Relaxed structures: PbO

Biaxial strain was applied to PbO in the (010) plane. Positive strain is tensile. The atoms and the rest of the lattice relaxed, so that the only stress is the imposed one.

PbO (Pmn21), relaxed in rev-vdW-DF2 (VASP):
{"group": "Pmn2_1", "cell": {"a": 3.528, "b": 6.056, "c": 3.571}, "sites": [["O", "2a", 0, 0.86, 0.6575], ["Pb", "2a", 0, 0.2296, 0.5925]]}

PbO (Pmn21), -1.6% biaxial strain in the (010) plane, relaxed in rev-vdW-DF2 (VASP):
{"group": "Pmn2_1", "cell": {"a": 3.472, "b": 6.127, "c": 3.514}, "sites": [["O", "2a", 0, 0.8623, 0.6404], ["Pb", "2a", 0, 0.2295, 0.6096]]}

PbO (Pmn21), -0.8% biaxial strain in the (010) plane, relaxed in rev-vdW-DF2 (VASP):
{"group": "Pmn2_1", "cell": {"a": 3.5, "b": 6.09, "c": 3.542}, "sites": [["O", "2a", 0, 0.8611, 0.6494], ["Pb", "2a", 0, 0.2296, 0.6006]]}

PbO (Pmn21), +0.8% biaxial strain in the (010) plane, relaxed in rev-vdW-DF2 (VASP):
{"group": "Pmn2_1", "cell": {"a": 3.557, "b": 6.02, "c": 3.599}, "sites": [["O", "2a", 0, 0.8589, 0.664], ["Pb", "2a", 0, 0.2296, 0.586]]}

PbO (Pmn21), +1.6% biaxial strain in the (010) plane, relaxed in rev-vdW-DF2 (VASP):
{"group": "Pmn2_1", "cell": {"a": 3.585, "b": 5.99, "c": 3.628}, "sites": [["O", "2a", 0, 0.8581, 0.6696], ["Pb", "2a", 0, 0.2295, 0.5804]]}

PbO (Pmn21), +1.6% biaxial strain in the (010) plane, other dimensions held, relaxed in rev-vdW-DF2 (VASP):
{"group": "Pmn2_1", "cell": {"a": 3.585, "b": 6.056, "c": 3.628}, "sites": [["O", "2a", 0, 0.86, 0.67], ["Pb", "2a", 0, 0.2272, 0.5801]]}
